Relaxed structures: CaLa2CSn

One point defect at a time was put into CaLa2CSn: Sn vacancy; La interstitial; N interstitial. The perfect cell has 30 atoms. Its lattice was held, and the atoms relaxed.

CaLa2CSn (P4/mmm), relaxed in r2SCAN:
{"group": "P4/mmm", "cell": {"a": 5.207, "c": 5.054}, "sites": [["C", "1b", 0, 0, 0.5], ["Ca", "1a", 0, 0, 0], ["La", "2e", 0, 0.5, 0.5], ["Sn", "1c", 0.5, 0.5, 0]]}

CaLa2CSn (P4/mmm), relaxed in PBEsol:
{"group": "P4/mmm", "cell": {"a": 5.132, "c": 4.994}, "sites": [["C", "1b", 0, 0, 0.5], ["Ca", "1a", 0, 0, 0], ["La", "2e", 0, 0.5, 0.5], ["Sn", "1c", 0.5, 0.5, 0]]}

CaLa2CSn (P4/mmm), relaxed in r2SCAN+SOC:
{"group": "P4/mmm", "cell": {"a": 5.206, "c": 5.052}, "sites": [["C", "1b", 0, 0, 0.5], ["Ca", "1a", 0, 0, 0], ["La", "2e", 0, 0.5, 0.5], ["Sn", "1c", 0.5, 0.5, 0]]}

A neutral Sn vacancy in CaLa2CSn (P4/mmm), 30-atom cell, relaxed in r2SCAN:
{"group": "C2/m", "cell": {"a": 14.513, "b": 10.415, "c": 11.37, "beta": 106.88}, "sites": [["C", "4f", 0.25, 0.25, 0.5], ["C", "8j", 0.0818, 0.2489, 0.8314], ["Ca", "4g", 0, 0.2642, 0], ["Ca", "8j", 0.1639, 0.2408, 0.6657], ["La", "4e", 0.25, 0.25, 0], ["La", "4i", 0.081, 0, 0.8501], ["La", "4i", 0.0881, 0.5, 0.8265], ["La", "4i", 0.2398, 0.5, 0.51], ["La", "8j", 0.0886, 0.2561, 0.3229], ["Sn", "2d", 0, 0.5, 0.5], ["Sn", "4i", 0.1664, 0, 0.1688], ["Sn", "4i", 0.1694, 0.5, 0.1675]]}

A neutral Sn vacancy in CaLa2CSn (P4/mmm), 30-atom cell, relaxed in PBEsol:
{"group": "C2/m", "cell": {"a": 14.321, "b": 10.263, "c": 11.228, "beta": 107.02}, "sites": [["C", "4f", 0.25, 0.25, 0.5], ["C", "8j", 0.0819, 0.2491, 0.8317], ["Ca", "4g", 0, 0.2637, 0], ["Ca", "8j", 0.1629, 0.2404, 0.6648], ["La", "4e", 0.25, 0.25, 0], ["La", "4i", 0.0806, 0, 0.849], ["La", "4i", 0.0876, 0.5, 0.8259], ["La", "4i", 0.2398, 0.5, 0.5099], ["La", "8j", 0.0892, 0.2556, 0.3225], ["Sn", "2d", 0, 0.5, 0.5], ["Sn", "4i", 0.1668, 0, 0.168], ["Sn", "4i", 0.1696, 0.5, 0.1674]]}

A neutral Sn vacancy in CaLa2CSn (P4/mmm), 30-atom cell, relaxed in r2SCAN+SOC:
{"group": "C2/m", "cell": {"a": 14.51, "b": 10.413, "c": 11.367, "beta": 106.88}, "sites": [["C", "4f", 0.25, 0.25, 0.5], ["C", "8j", 0.0818, 0.2489, 0.8315], ["Ca", "4g", 0, 0.2647, 0], ["Ca", "8j", 0.1639, 0.2404, 0.6657], ["La", "4e", 0.25, 0.25, 0], ["La", "4i", 0.0809, 0, 0.8503], ["La", "4i", 0.0883, 0.5, 0.8261], ["La", "4i", 0.2396, 0.5, 0.5101], ["La", "8j", 0.0885, 0.2559, 0.323], ["Sn", "2d", 0, 0.5, 0.5], ["Sn", "4i", 0.1665, 0, 0.1688], ["Sn", "4i", 0.1694, 0.5, 0.1675]]}

A neutral La interstitial in CaLa2CSn (P4/mmm), 30-atom cell, relaxed in r2SCAN:
{"group": "C2/m", "cell": {"a": 14.513, "b": 10.415, "c": 11.37, "beta": 106.88}, "sites": [["C", "4h", 0, 0.2523, 0.5], ["C", "8j", 0.1565, 0.2606, 0.1585], ["Ca", "4e", 0.25, 0.25, 0], ["Ca", "8j", 0.0694, 0.2625, 0.321], ["La", "2b", 0, 0.5, 0], ["La", "2c", 0, 0, 0.5], ["La", "2d", 0, 0.5, 0.5], ["La", "4g", 0, 0.1948, 0], ["La", "4i", 0.1689, 0, 0.1841], ["La", "4i", 0.2012, 0.5, 0.1986], ["La", "8j", 0.1699, 0.2478, 0.6526], ["Sn", "4i", 0.0798, 0, 0.8185], ["Sn", "4i", 0.1032, 0.5, 0.8027], ["Sn", "4i", 0.2475, 0, 0.4958]]}

A neutral La interstitial in CaLa2CSn (P4/mmm), 30-atom cell, relaxed in PBEsol:
{"group": "C2/m", "cell": {"a": 14.321, "b": 10.263, "c": 11.228, "beta": 107.02}, "sites": [["C", "4h", 0, 0.2526, 0.5], ["C", "8j", 0.1557, 0.2625, 0.1571], ["Ca", "4e", 0.25, 0.25, 0], ["Ca", "8j", 0.0695, 0.2629, 0.3216], ["La", "2b", 0, 0.5, 0], ["La", "2c", 0, 0, 0.5], ["La", "2d", 0, 0.5, 0.5], ["La", "4g", 0, 0.1935, 0], ["La", "4i", 0.167, 0, 0.1821], ["La", "4i", 0.2015, 0.5, 0.2006], ["La", "8j", 0.171, 0.2459, 0.6542], ["Sn", "4i", 0.0795, 0, 0.8176], ["Sn", "4i", 0.1044, 0.5, 0.8024], ["Sn", "4i", 0.2467, 0, 0.4938]]}

A neutral La interstitial in CaLa2CSn (P4/mmm), 30-atom cell, relaxed in r2SCAN+SOC:
{"group": "C2/m", "cell": {"a": 14.51, "b": 10.413, "c": 11.367, "beta": 106.88}, "sites": [["C", "4h", 0, 0.2522, 0.5], ["C", "8j", 0.1566, 0.2604, 0.1586], ["Ca", "4e", 0.25, 0.25, 0], ["Ca", "8j", 0.0693, 0.2625, 0.3209], ["La", "2b", 0, 0.5, 0], ["La", "2c", 0, 0, 0.5], ["La", "2d", 0, 0.5, 0.5], ["La", "4g", 0, 0.195, 0], ["La", "4i", 0.1691, 0, 0.1843], ["La", "4i", 0.2009, 0.5, 0.1983], ["La", "8j", 0.17, 0.2479, 0.6525], ["Sn", "4i", 0.0799, 0, 0.8186], ["Sn", "4i", 0.1032, 0.5, 0.8026], ["Sn", "4i", 0.2476, 0, 0.496]]}

A neutral N interstitial in CaLa2CSn (P4/mmm), 30-atom cell, relaxed in r2SCAN:
{"group": "C2/m", "cell": {"a": 14.513, "b": 10.415, "c": 11.37, "beta": 106.88}, "sites": [["C", "4h", 0, 0.2502, 0.5], ["C", "8j", 0.1701, 0.2475, 0.1696], ["Ca", "4e", 0.25, 0.25, 0], ["Ca", "8j", 0.0874, 0.2463, 0.3377], ["La", "2c", 0, 0, 0.5], ["La", "2d", 0, 0.5, 0.5], ["La", "4g", 0, 0.262, 0], ["La", "4i", 0.1598, 0.5, 0.162], ["La", "4i", 0.1609, 0, 0.1606], ["La", "8j", 0.1667, 0.2485, 0.6703], ["N", "2b", 0, 0.5, 0], ["Sn", "4i", 0.0825, 0, 0.8322], ["Sn", "4i", 0.0869, 0.5, 0.8283], ["Sn", "4i", 0.2494, 0, 0.4988]]}

A neutral N interstitial in CaLa2CSn (P4/mmm), 30-atom cell, relaxed in PBEsol:
{"group": "C2/m", "cell": {"a": 14.321, "b": 10.263, "c": 11.228, "beta": 107.02}, "sites": [["C", "4h", 0, 0.2502, 0.5], ["C", "8j", 0.1696, 0.2478, 0.169], ["Ca", "4e", 0.25, 0.25, 0], ["Ca", "8j", 0.0866, 0.2468, 0.3366], ["La", "2c", 0, 0, 0.5], ["La", "2d", 0, 0.5, 0.5], ["La", "4g", 0, 0.259, 0], ["La", "4i", 0.1613, 0.5, 0.163], ["La", "4i", 0.1626, 0, 0.1621], ["La", "8j", 0.1663, 0.2491, 0.6692], ["N", "2b", 0, 0.5, 0], ["Sn", "4i", 0.0823, 0, 0.8318], ["Sn", "4i", 0.086, 0.5, 0.8294], ["Sn", "4i", 0.2493, 0, 0.4988]]}

A neutral N interstitial in CaLa2CSn (P4/mmm), 30-atom cell, relaxed in r2SCAN+SOC:
{"group": "C2/m", "cell": {"a": 14.51, "b": 10.413, "c": 11.367, "beta": 106.88}, "sites": [["C", "4h", 0, 0.2502, 0.5], ["C", "8j", 0.1701, 0.2475, 0.1696], ["Ca", "4e", 0.25, 0.25, 0], ["Ca", "8j", 0.0874, 0.2464, 0.3377], ["La", "2c", 0, 0, 0.5], ["La", "2d", 0, 0.5, 0.5], ["La", "4g", 0, 0.262, 0], ["La", "4i", 0.1598, 0.5, 0.162], ["La", "4i", 0.1609, 0, 0.1606], ["La", "8j", 0.1666, 0.2485, 0.6703], ["N", "2b", 0, 0.5, 0], ["Sn", "4i", 0.0826, 0, 0.8322], ["Sn", "4i", 0.0871, 0.5, 0.8282], ["Sn", "4i", 0.2494, 0, 0.4988]]}
